Relaxed structures: Hf5NbC6

In Hf5NbC6, one Nb atom in 4 was replaced by Sn, Ta or W. All runs used one cell of 48 atoms, in which the atoms and the lattice relaxed.

Hf5NbC6 (P-3m1), relaxed in PBEsol:
{"group": "P-3m1", "cell": {"a": 3.237, "c": 15.866}, "sites": [["C", "2c", 0, 0, 0.2527], ["C", "2d", "1/3", "2/3", 0.4207], ["C", "2d", "1/3", "2/3", 0.9158], ["Hf", "1a", 0, 0, 0], ["Hf", "2d", "1/3", "2/3", 0.1678], ["Hf", "2d", "1/3", "2/3", 0.6644], ["Nb", "1b", 0, 0, 0.5]]}

Hf5NbC6 (P-3m1), relaxed in r2SCAN+D3(BJ):
{"group": "P-3m1", "cell": {"a": 3.25, "c": 15.935}, "sites": [["C", "2c", 0, 0, 0.2527], ["C", "2d", "1/3", "2/3", 0.0842], ["C", "2d", "1/3", "2/3", 0.5794], ["Hf", "1a", 0, 0, 0], ["Hf", "2d", "1/3", "2/3", 0.3353], ["Hf", "2d", "1/3", "2/3", 0.8323], ["Nb", "1b", 0, 0, 0.5]]}

Sn substituting for Nb in Hf5NbC6 (P-3m1), 1 in 4, relaxed in r2SCAN:
{"group": "P-3m1", "cell": {"a": 6.542, "c": 16.006}, "sites": [["C", "2c", 0, 0, 0.2527], ["C", "2d", "1/3", "2/3", 0.084], ["C", "2d", "1/3", "2/3", 0.5801], ["C", "6i", 0.0004, 0.5002, 0.7479], ["C", "6i", 0.1667, 0.3333, 0.9159], ["C", "6i", 0.171, 0.3419, 0.4196], ["Hf", "1a", 0, 0, 0], ["Hf", "2d", "1/3", "2/3", 0.3328], ["Hf", "2d", "1/3", "2/3", 0.8334], ["Hf", "3e", 0, 0.5, 0], ["Hf", "6i", 0.1664, 0.3327, 0.167], ["Hf", "6i", 0.1675, 0.335, 0.6654], ["Nb", "3f", 0, 0.5, 0.5], ["Sn", "1b", 0, 0, 0.5]]}

Sn substituting for Nb in Hf5NbC6 (P-3m1), 1 in 4, relaxed in PBEsol:
{"group": "P-3m1", "cell": {"a": 6.497, "c": 15.892}, "sites": [["C", "2c", 0, 0, 0.2526], ["C", "2d", "1/3", "2/3", 0.084], ["C", "2d", "1/3", "2/3", 0.58], ["C", "6i", 0.0005, 0.5003, 0.748], ["C", "6i", 0.1667, 0.3333, 0.916], ["C", "6i", 0.1713, 0.3427, 0.4196], ["Hf", "1a", 0, 0, 0], ["Hf", "2d", "1/3", "2/3", 0.3328], ["Hf", "2d", "1/3", "2/3", 0.8334], ["Hf", "3e", 0, 0.5, 0], ["Hf", "6i", 0.1663, 0.3327, 0.167], ["Hf", "6i", 0.1675, 0.3351, 0.6653], ["Nb", "3f", 0, 0.5, 0.5], ["Sn", "1b", 0, 0, 0.5]]}

Sn substituting for Nb in Hf5NbC6 (P-3m1), 1 in 4, relaxed in r2SCAN+D3(BJ):
{"group": "P-3m1", "cell": {"a": 6.521, "c": 15.957}, "sites": [["C", "2c", 0, 0, 0.2527], ["C", "2d", "1/3", "2/3", 0.084], ["C", "2d", "1/3", "2/3", 0.5801], ["C", "6i", 0.0004, 0.5002, 0.7479], ["C", "6i", 0.1667, 0.3333, 0.9159], ["C", "6i", 0.1709, 0.3418, 0.4196], ["Hf", "1a", 0, 0, 0], ["Hf", "2d", "1/3", "2/3", 0.3328], ["Hf", "2d", "1/3", "2/3", 0.8334], ["Hf", "3e", 0, 0.5, 0], ["Hf", "6i", 0.1664, 0.3327, 0.167], ["Hf", "6i", 0.1675, 0.335, 0.6654], ["Nb", "3f", 0, 0.5, 0.5], ["Sn", "1b", 0, 0, 0.5]]}

Ta substituting for Nb in Hf5NbC6 (P-3m1), 1 in 4, relaxed in r2SCAN:
{"group": "P-3m1", "cell": {"a": 6.519, "c": 15.983}, "sites": [["C", "2c", 0, 0, 0.2526], ["C", "2d", "1/3", "2/3", 0.0842], ["C", "2d", "1/3", "2/3", 0.5795], ["C", "6i", 0.0002, 0.5001, 0.2528], ["C", "6i", 0.1658, 0.3316, 0.421], ["C", "6i", 0.1667, 0.3334, 0.9157], ["Hf", "1a", 0, 0, 0], ["Hf", "2d", "1/3", "2/3", 0.3354], ["Hf", "2d", "1/3", "2/3", 0.8324], ["Hf", "3e", 0, 0.5, 0], ["Hf", "6i", 0.1667, 0.3333, 0.1677], ["Hf", "6i", 0.1668, 0.3335, 0.6647], ["Nb", "3f", 0, 0.5, 0.5], ["Ta", "1b", 0, 0, 0.5]]}

Ta substituting for Nb in Hf5NbC6 (P-3m1), 1 in 4, relaxed in PBEsol:
{"group": "P-3m1", "cell": {"a": 6.474, "c": 15.867}, "sites": [["C", "2c", 0, 0, 0.2526], ["C", "2d", "1/3", "2/3", 0.0842], ["C", "2d", "1/3", "2/3", 0.5793], ["C", "6i", 0.0002, 0.5001, 0.2527], ["C", "6i", 0.166, 0.3319, 0.421], ["C", "6i", 0.1667, 0.3334, 0.9158], ["Hf", "1a", 0, 0, 0], ["Hf", "2d", "1/3", "2/3", 0.3357], ["Hf", "2d", "1/3", "2/3", 0.8323], ["Hf", "3e", 0, 0.5, 0], ["Hf", "6i", 0.1667, 0.3333, 0.1678], ["Hf", "6i", 0.1668, 0.3335, 0.6645], ["Nb", "3f", 0, 0.5, 0.5], ["Ta", "1b", 0, 0, 0.5]]}

Ta substituting for Nb in Hf5NbC6 (P-3m1), 1 in 4, relaxed in r2SCAN+D3(BJ):
{"group": "P-3m1", "cell": {"a": 6.499, "c": 15.933}, "sites": [["C", "2c", 0, 0, 0.2526], ["C", "2d", "1/3", "2/3", 0.0843], ["C", "2d", "1/3", "2/3", 0.5795], ["C", "6i", 0.0002, 0.5001, 0.2528], ["C", "6i", 0.1658, 0.3316, 0.421], ["C", "6i", 0.1667, 0.3334, 0.9157], ["Hf", "1a", 0, 0, 0], ["Hf", "2d", "1/3", "2/3", 0.3354], ["Hf", "2d", "1/3", "2/3", 0.8324], ["Hf", "3e", 0, 0.5, 0], ["Hf", "6i", 0.1667, 0.3333, 0.1677], ["Hf", "6i", 0.1668, 0.3335, 0.6647], ["Nb", "3f", 0, 0.5, 0.5], ["Ta", "1b", 0, 0, 0.5]]}

W substituting for Nb in Hf5NbC6 (P-3m1), 1 in 4, relaxed in r2SCAN:
{"group": "P-3m1", "cell": {"a": 6.511, "c": 15.963}, "sites": [["C", "2c", 0, 0, 0.2532], ["C", "2d", "1/3", "2/3", 0.0845], ["C", "2d", "1/3", "2/3", 0.5792], ["C", "6i", 0.0004, 0.5002, 0.2533], ["C", "6i", 0.1644, 0.3288, 0.4217], ["C", "6i", 0.1667, 0.3334, 0.9156], ["Hf", "1a", 0, 0, 0], ["Hf", "2d", "1/3", "2/3", 0.3368], ["Hf", "2d", "1/3", "2/3", 0.832], ["Hf", "3e", 0, 0.5, 0], ["Hf", "6i", 0.1666, 0.3331, 0.664], ["Hf", "6i", 0.1667, 0.3334, 0.1681], ["Nb", "3f", 0, 0.5, 0.5], ["W", "1b", 0, 0, 0.5]]}

W substituting for Nb in Hf5NbC6 (P-3m1), 1 in 4, relaxed in PBEsol:
{"group": "P-3m1", "cell": {"a": 6.466, "c": 15.849}, "sites": [["C", "2c", 0, 0, 0.2532], ["C", "2d", "1/3", "2/3", 0.0845], ["C", "2d", "1/3", "2/3", 0.5791], ["C", "6i", 0.0004, 0.5002, 0.2532], ["C", "6i", 0.1645, 0.329, 0.4218], ["C", "6i", 0.1667, 0.3333, 0.9156], ["Hf", "1a", 0, 0, 0], ["Hf", "2d", "1/3", "2/3", 0.3371], ["Hf", "2d", "1/3", "2/3", 0.8319], ["Hf", "3e", 0, 0.5, 0], ["Hf", "6i", 0.1666, 0.3332, 0.6638], ["Hf", "6i", 0.1667, 0.3334, 0.1682], ["Nb", "3f", 0, 0.5, 0.5], ["W", "1b", 0, 0, 0.5]]}

W substituting for Nb in Hf5NbC6 (P-3m1), 1 in 4, relaxed in r2SCAN+D3(BJ):
{"group": "P-3m1", "cell": {"a": 6.491, "c": 15.913}, "sites": [["C", "2c", 0, 0, 0.2532], ["C", "2d", "1/3", "2/3", 0.0845], ["C", "2d", "1/3", "2/3", 0.5792], ["C", "6i", 0.0004, 0.5002, 0.2533], ["C", "6i", 0.1644, 0.3288, 0.4216], ["C", "6i", 0.1667, 0.3334, 0.9156], ["Hf", "1a", 0, 0, 0], ["Hf", "2d", "1/3", "2/3", 0.3369], ["Hf", "2d", "1/3", "2/3", 0.8319], ["Hf", "3e", 0, 0.5, 0], ["Hf", "6i", 0.1666, 0.3331, 0.6639], ["Hf", "6i", 0.1667, 0.3334, 0.1681], ["Nb", "3f", 0, 0.5, 0.5], ["W", "1b", 0, 0, 0.5]]}
